Relaxed structures: Nb16As11P4Se

A second Se atom was put on As sites at different distances from the first, in Se-doped Nb4As3P. All runs used one cell of 32 atoms, in which the atoms and the lattice relaxed.

Nb16As11P4Se (C2), relaxed in PBE:
{"group": "C2", "cell": {"a": 10.915, "b": 11.678, "c": 9.734, "beta": 116.91}, "sites": [["As", "2b", 0, 0.9581, 0.5], ["As", "4c", 0.0001, 0.4584, 0.25], ["As", "4c", 0.1238, 0.7073, 0.6884], ["As", "4c", 0.1238, 0.2081, 0.9381], ["As", "4c", 0.1238, 0.2075, 0.4382], ["As", "4c", 0.1243, 0.7068, 0.1892], ["Nb", "2a", 0, 0.3786, 0], ["Nb", "2b", 0, 0.3783, 0.5], ["Nb", "4c", 0.0003, 0.8779, 0.2507], ["Nb", "4c", 0.1277, 0.1225, 0.6919], ["Nb", "4c", 0.1278, 0.623, 0.9422], ["Nb", "4c", 0.1278, 0.6227, 0.4424], ["Nb", "4c", 0.1279, 0.1229, 0.1921], ["Nb", "4c", 0.2494, 0.3772, 0.8744], ["Nb", "4c", 0.2499, 0.8772, 0.6249], ["P", "4c", 0.2498, 0.4564, 0.1253], ["P", "4c", 0.25, 0.9564, 0.375], ["Se", "2a", 0, 0.9581, 0]]}

Nb8As5P2Se (P1), close pair, relaxed in PBE:
32
Lattice="5.1841 -1.7149 5.8396 -5.1829 1.7152 5.8387 -6.9102 -6.8569 -0.0008" pbc="T T T"
As -6.89 -6.851 0.958
As -3.436 -3.429 0.97
Nb -1.725 0.004 2.949
Nb -5.182 -6.857 2.961
Nb -5.177 -3.43 2.953
Nb -1.726 -3.429 2.975
P -6.909 -5.143 3.866
As -3.452 -5.145 3.893
P -3.443 -1.715 3.863
As 0 -1.711 3.901
Nb -3.459 -6.902 5.808
Nb -6.908 -6.811 5.808
Nb -6.914 -3.476 5.805
Nb -0.003 -3.472 5.817
Nb -3.443 -3.389 5.808
Nb 3.453 -3.38 5.806
Nb -3.454 -0.037 5.8
As -1.744 -5.155 6.797
As -8.657 -5.143 6.798
As -5.164 -5.146 6.799
Se -5.199 -1.713 6.801
As -1.709 -1.704 6.799
As 1.709 -1.715 6.803
Nb -3.458 -5.151 8.8
Nb -6.912 -5.143 8.786
Nb -3.459 -1.708 8.796
Nb 0.001 -1.711 8.804
As -5.183 -6.858 9.725
P -5.188 -3.43 9.715
Se -1.733 -3.429 9.724
P -1.73 0.003 9.707
Nb -5.176 -5.102 11.644

Nb8As5P2Se (P1), far pair, relaxed in PBE:
32
Lattice="5.1836 -1.7151 5.8396 -5.1827 1.7148 5.8387 -6.91 -6.8575 -0.0004" pbc="T T T"
As -6.891 -6.856 0.964
As -3.439 -3.434 0.967
Nb -5.18 -3.431 2.948
Nb -5.185 -6.86 2.967
Nb -1.729 -3.433 2.968
Nb -1.727 0.002 2.953
P -6.912 -5.144 3.867
As -3.457 -5.145 3.892
P -3.449 -1.716 3.876
As -0.008 -1.714 3.888
Nb -3.454 -6.899 5.803
Nb -6.91 -6.808 5.803
Nb 0.002 -6.817 5.805
Nb -6.912 -3.471 5.809
Nb -0.006 -3.476 5.807
Nb -3.447 -3.386 5.812
Nb -3.458 -0.04 5.81
As -1.745 -5.152 6.794
As -8.657 -5.142 6.801
As -5.163 -5.136 6.799
As -5.199 -1.717 6.809
As -1.707 -1.706 6.799
Se 1.713 -1.717 6.798
Nb -6.91 -5.143 8.789
Nb -3.456 -5.148 8.798
Nb -3.455 -1.708 8.794
Nb 0.004 -1.709 8.809
As -5.181 -6.855 9.734
P -5.187 -3.428 9.707
Se -1.726 -3.431 9.728
P -1.721 0.001 9.703
Nb -1.717 -1.677 11.646
